Relaxed structures: Ti3MoIr2

In Ti3MoIr2, every Mo atom was replaced by Nb or Ta. Each began in the structure of Ti3MoIr2, and the atoms and the lattice relaxed within its symmetry.

Ti3MoIr2 (Cmmm), relaxed in N12 (VASP):
{"group": "Cmmm", "cell": {"a": 4.362, "b": 13.046, "c": 3.097}, "sites": [["Ir", "4j", 0, 0.1684, 0.5], ["Mo", "2c", 0, 0.5, 0.5], ["Ti", "2a", 0, 0, 0], ["Ti", "4i", 0, 0.3366, 0]]}

Ti3MoIr2 (Cmmm), relaxed in LDA (VASP):
{"group": "Cmmm", "cell": {"a": 4.335, "b": 12.971, "c": 3.067}, "sites": [["Ir", "4j", 0, 0.1684, 0.5], ["Mo", "2c", 0, 0.5, 0.5], ["Ti", "2a", 0, 0, 0], ["Ti", "4i", 0, 0.3369, 0]]}

Ti3MoIr2 (Cmmm), relaxed in r2SCAN+rVV10+SOC (our DFT code):
{"group": "Cmmm", "cell": {"a": 4.384, "b": 13.115, "c": 3.097}, "sites": [["Ir", "4j", 0, 0.1685, 0.5], ["Mo", "2c", 0, 0.5, 0.5], ["Ti", "2a", 0, 0, 0], ["Ti", "4i", 0, 0.3367, 0]]}

Ti3NbIr2 (Cmmm), relaxed in r2SCAN (our DFT code):
{"group": "Cmmm", "cell": {"a": 4.464, "b": 13.467, "c": 3.066}, "sites": [["Ir", "4j", 0, 0.1684, 0.5], ["Nb", "2c", 0, 0.5, 0.5], ["Ti", "2a", 0, 0, 0], ["Ti", "4i", 0, 0.3316, 0]]}

Ti3NbIr2 (Cmmm), relaxed in PBEsol (our DFT code):
{"group": "Cmmm", "cell": {"a": 4.431, "b": 13.351, "c": 3.05}, "sites": [["Ir", "4j", 0, 0.1684, 0.5], ["Nb", "2c", 0, 0.5, 0.5], ["Ti", "2a", 0, 0, 0], ["Ti", "4i", 0, 0.3318, 0]]}

Ti3NbIr2 (Cmmm), relaxed in N12 (VASP):
{"group": "Cmmm", "cell": {"a": 4.43, "b": 13.384, "c": 3.048}, "sites": [["Ir", "4j", 0, 0.1685, 0.5], ["Nb", "2c", 0, 0.5, 0.5], ["Ti", "2a", 0, 0, 0], ["Ti", "4i", 0, 0.3316, 0]]}

Ti3TaIr2 (Cmmm), relaxed in PBEsol (our DFT code):
{"group": "Cmmm", "cell": {"a": 4.451, "b": 13.349, "c": 3.045}, "sites": [["Ir", "4j", 0, 0.1677, 0.5], ["Ta", "2c", 0, 0.5, 0.5], ["Ti", "2a", 0, 0, 0], ["Ti", "4i", 0, 0.3311, 0]]}

Ti3TaIr2 (Cmmm), relaxed in N12 (VASP):
{"group": "Cmmm", "cell": {"a": 4.448, "b": 13.363, "c": 3.046}, "sites": [["Ir", "4j", 0, 0.1678, 0.5], ["Ta", "2c", 0, 0.5, 0.5], ["Ti", "2a", 0, 0, 0], ["Ti", "4i", 0, 0.3311, 0]]}

Ti3TaIr2 (Cmmm), relaxed in LDA (VASP):
{"group": "Cmmm", "cell": {"a": 4.416, "b": 13.255, "c": 3.025}, "sites": [["Ir", "4j", 0, 0.1679, 0.5], ["Ta", "2c", 0, 0.5, 0.5], ["Ti", "2a", 0, 0, 0], ["Ti", "4i", 0, 0.3315, 0]]}

Ti3TaIr2 (Cmmm), relaxed in r2SCAN+rVV10+SOC (our DFT code):
{"group": "Cmmm", "cell": {"a": 4.475, "b": 13.405, "c": 3.051}, "sites": [["Ir", "4j", 0, 0.1676, 0.5], ["Ta", "2c", 0, 0.5, 0.5], ["Ti", "2a", 0, 0, 0], ["Ti", "4i", 0, 0.331, 0]]}
